Relaxed structures: NbIrTiAl

In NbIrTiAl, every Nb atom was replaced by Ta or W. Each began in the structure of NbIrTiAl, and the atoms and the lattice relaxed within its symmetry.

NbIrTiAl (F-43m), spin-polarized, not the ground state, relaxed in optB88-vdW (VASP):
{"group": "F-43m", "cell": {"a": 6.326}, "sites": [["Al", "4b", 0, 0, 0.5], ["Ir", "4c", 0.25, 0.25, 0.25], ["Nb", "4a", 0, 0, 0], ["Ti", "4d", 0.25, 0.25, 0.75]]}

NbIrTiAl (F-43m), spin-polarized, not the ground state, relaxed in MS2 (VASP):
{"group": "F-43m", "cell": {"a": 6.305}, "sites": [["Al", "4b", 0, 0, 0.5], ["Ir", "4c", 0.25, 0.25, 0.25], ["Nb", "4a", 0, 0, 0], ["Ti", "4d", 0.25, 0.25, 0.75]]}

NbIrTiAl (F-43m), spin-polarized, not the ground state, relaxed in OFR2 (VASP):
{"group": "F-43m", "cell": {"a": 6.29}, "sites": [["Al", "4b", 0, 0, 0.5], ["Ir", "4c", 0.25, 0.25, 0.25], ["Nb", "4a", 0, 0, 0], ["Ti", "4d", 0.25, 0.25, 0.75]]}

NbIrTiAl (F-43m), spin-polarized, not the ground state, relaxed in vdW-DF-C09 (SIESTA):
{"group": "F-43m", "cell": {"a": 6.285}, "sites": [["Al", "4b", 0, 0, 0.5], ["Ir", "4c", 0.25, 0.25, 0.25], ["Nb", "4a", 0, 0, 0], ["Ti", "4d", 0.25, 0.25, 0.75]]}

TaIrTiAl (F-43m), spin-polarized, not the ground state, relaxed in PBEsol (our DFT code):
{"group": "F-43m", "cell": {"a": 6.268}, "sites": [["Al", "4b", 0, 0, 0.5], ["Ir", "4c", 0.25, 0.25, 0.25], ["Ta", "4a", 0, 0, 0], ["Ti", "4d", 0.25, 0.25, 0.75]]}

TaIrTiAl (F-43m), spin-polarized, not the ground state, relaxed in MS2 (VASP):
{"group": "F-43m", "cell": {"a": 6.282}, "sites": [["Al", "4b", 0, 0, 0.5], ["Ir", "4c", 0.25, 0.25, 0.25], ["Ta", "4a", 0, 0, 0], ["Ti", "4d", 0.25, 0.25, 0.75]]}

TaIrTiAl (F-43m), spin-polarized, not the ground state, relaxed in OFR2 (VASP):
{"group": "F-43m", "cell": {"a": 6.289}, "sites": [["Al", "4b", 0, 0, 0.5], ["Ir", "4c", 0.25, 0.25, 0.25], ["Ta", "4a", 0, 0, 0], ["Ti", "4d", 0.25, 0.25, 0.75]]}

TaIrTiAl (F-43m), spin-polarized, not the ground state, relaxed in HSE06 (our DFT code):
{"group": "F-43m", "cell": {"a": 6.296}, "sites": [["Al", "4b", 0, 0, 0.5], ["Ir", "4c", 0.25, 0.25, 0.25], ["Ta", "4a", 0, 0, 0], ["Ti", "4d", 0.25, 0.25, 0.75]]}

TaIrTiAl (F-43m), spin-polarized, not the ground state, relaxed in HISS (our DFT code):
{"group": "F-43m", "cell": {"a": 6.276}, "sites": [["Al", "4b", 0, 0, 0.5], ["Ir", "4c", 0.25, 0.25, 0.25], ["Ta", "4a", 0, 0, 0], ["Ti", "4d", 0.25, 0.25, 0.75]]}

TaIrTiAl (F-43m), spin-polarized, not the ground state, relaxed in vdW-DF-C09 (SIESTA):
{"group": "F-43m", "cell": {"a": 6.285}, "sites": [["Al", "4b", 0, 0, 0.5], ["Ir", "4c", 0.25, 0.25, 0.25], ["Ta", "4a", 0, 0, 0], ["Ti", "4d", 0.25, 0.25, 0.75]]}

WIrTiAl (F-43m), spin-polarized, relaxed in r2SCAN (our DFT code):
{"group": "F-43m", "cell": {"a": 6.222}, "sites": [["Al", "4b", 0, 0, 0.5], ["Ir", "4c", 0.25, 0.25, 0.25], ["Ti", "4d", 0.25, 0.25, 0.75], ["W", "4a", 0, 0, 0]]}

WIrTiAl (F-43m), spin-polarized, relaxed in PBEsol (our DFT code):
{"group": "F-43m", "cell": {"a": 6.186}, "sites": [["Al", "4b", 0, 0, 0.5], ["Ir", "4c", 0.25, 0.25, 0.25], ["Ti", "4d", 0.25, 0.25, 0.75], ["W", "4a", 0, 0, 0]]}

WIrTiAl (F-43m), spin-polarized, relaxed in optB88-vdW (VASP):
{"group": "F-43m", "cell": {"a": 6.248}, "sites": [["Al", "4b", 0, 0, 0.5], ["Ir", "4c", 0.25, 0.25, 0.25], ["Ti", "4d", 0.25, 0.25, 0.75], ["W", "4a", 0, 0, 0]]}

WIrTiAl (F-43m), spin-polarized, relaxed in MS2 (VASP):
{"group": "F-43m", "cell": {"a": 6.188}, "sites": [["Al", "4b", 0, 0, 0.5], ["Ir", "4c", 0.25, 0.25, 0.25], ["Ti", "4d", 0.25, 0.25, 0.75], ["W", "4a", 0, 0, 0]]}

WIrTiAl (F-43m), spin-polarized, relaxed in OFR2 (VASP):
{"group": "F-43m", "cell": {"a": 6.2}, "sites": [["Al", "4b", 0, 0, 0.5], ["Ir", "4c", 0.25, 0.25, 0.25], ["Ti", "4d", 0.25, 0.25, 0.75], ["W", "4a", 0, 0, 0]]}

WIrTiAl (F-43m), spin-polarized, relaxed in HSE06 (our DFT code):
{"group": "F-43m", "cell": {"a": 6.206}, "sites": [["Al", "4b", 0, 0, 0.5], ["Ir", "4c", 0.25, 0.25, 0.25], ["Ti", "4d", 0.25, 0.25, 0.75], ["W", "4a", 0, 0, 0]]}

WIrTiAl (F-43m), spin-polarized, relaxed in HISS (our DFT code):
{"group": "F-43m", "cell": {"a": 6.187}, "sites": [["Al", "4b", 0, 0, 0.5], ["Ir", "4c", 0.25, 0.25, 0.25], ["Ti", "4d", 0.25, 0.25, 0.75], ["W", "4a", 0, 0, 0]]}

WIrTiAl (F-43m), spin-polarized, relaxed in vdW-DF-C09 (SIESTA):
{"group": "F-43m", "cell": {"a": 6.21}, "sites": [["Al", "4b", 0, 0, 0.5], ["Ir", "4c", 0.25, 0.25, 0.25], ["Ti", "4d", 0.25, 0.25, 0.75], ["W", "4a", 0, 0, 0]]}

WIrTiAl (F-43m), held on the lattice of NbIrTiAl, spin-polarized, relaxed in r2SCAN (our DFT code):
{"group": "F-43m", "cell": {"a": 6.319}, "sites": [["Al", "4b", 0, 0, 0.5], ["Ir", "4c", 0.25, 0.25, 0.25], ["Ti", "4d", 0.25, 0.25, 0.75], ["W", "4a", 0, 0, 0]]}

WIrTiAl (F-43m), held on the lattice of NbIrTiAl, spin-polarized, relaxed in PBEsol (our DFT code):
{"group": "F-43m", "cell": {"a": 6.265}, "sites": [["Al", "4b", 0, 0, 0.5], ["Ir", "4c", 0.25, 0.25, 0.25], ["Ti", "4d", 0.25, 0.25, 0.75], ["W", "4a", 0, 0, 0]]}

WIrTiAl (F-43m), held on the lattice of NbIrTiAl, spin-polarized, relaxed in MS2 (VASP):
{"group": "F-43m", "cell": {"a": 6.305}, "sites": [["Al", "4b", 0, 0, 0.5], ["Ir", "4c", 0.25, 0.25, 0.25], ["Ti", "4d", 0.25, 0.25, 0.75], ["W", "4a", 0, 0, 0]]}

WIrTiAl (F-43m), held on the lattice of NbIrTiAl, spin-polarized, relaxed in OFR2 (VASP):
{"group": "F-43m", "cell": {"a": 6.29}, "sites": [["Al", "4b", 0, 0, 0.5], ["Ir", "4c", 0.25, 0.25, 0.25], ["Ti", "4d", 0.25, 0.25, 0.75], ["W", "4a", 0, 0, 0]]}

WIrTiAl (F-43m), held on the lattice of NbIrTiAl, spin-polarized, relaxed in HSE06 (our DFT code):
{"group": "F-43m", "cell": {"a": 6.295}, "sites": [["Al", "4b", 0, 0, 0.5], ["Ir", "4c", 0.25, 0.25, 0.25], ["Ti", "4d", 0.25, 0.25, 0.75], ["W", "4a", 0, 0, 0]]}

WIrTiAl (F-43m), held on the lattice of NbIrTiAl, spin-polarized, relaxed in HISS (our DFT code):
{"group": "F-43m", "cell": {"a": 6.278}, "sites": [["Al", "4b", 0, 0, 0.5], ["Ir", "4c", 0.25, 0.25, 0.25], ["Ti", "4d", 0.25, 0.25, 0.75], ["W", "4a", 0, 0, 0]]}

WIrTiAl (F-43m), held on the lattice of NbIrTiAl, spin-polarized, relaxed in vdW-DF-C09 (SIESTA):
{"group": "F-43m", "cell": {"a": 6.285}, "sites": [["Al", "4b", 0, 0, 0.5], ["Ir", "4c", 0.25, 0.25, 0.25], ["Ti", "4d", 0.25, 0.25, 0.75], ["W", "4a", 0, 0, 0]]}
